Relaxed structures: Ag3SiTe4

In Ag3SiTe4, every Si atom was replaced by Ge or Sn. Each began in the structure of Ag3SiTe4, and the atoms and the lattice relaxed within its symmetry.

Ag3SnTe4 (Pmn21), relaxed in PBEsol (VASP):
{"group": "Pmn2_1", "cell": {"a": 8.804, "b": 7.701, "c": 7.434}, "sites": [["Ag", "2a", 0, 0.838, 0.0032], ["Ag", "4b", 0.249, 0.6692, 0.5086], ["Sn", "2a", 0, 0.1648, 0.5037], ["Te", "2a", 0, 0.1691, 0.8806], ["Te", "2a", 0, 0.827, 0.3685], ["Te", "4b", 0.2451, 0.66, 0.8735]]}
